Relaxed structures: K4CuP2

In K4CuP2, a fraction x of the Cu atoms was replaced by Co. Every composition used one cell of 14 atoms with 2 of these sites, and the atoms and the lattice relaxed.

K4CoP2 (R-3m), spin-polarized, relaxed in PBEsol (GPAW):
{"group": "R-3m", "cell": {"a": 5.523, "c": 25.69}, "sites": [["Co", "3a", 0, 0, 0], ["K", "6c", 0, 0, 0.2106], ["K", "6c", 0, 0, 0.3751], ["P", "6c", 0, 0, 0.0827]]}
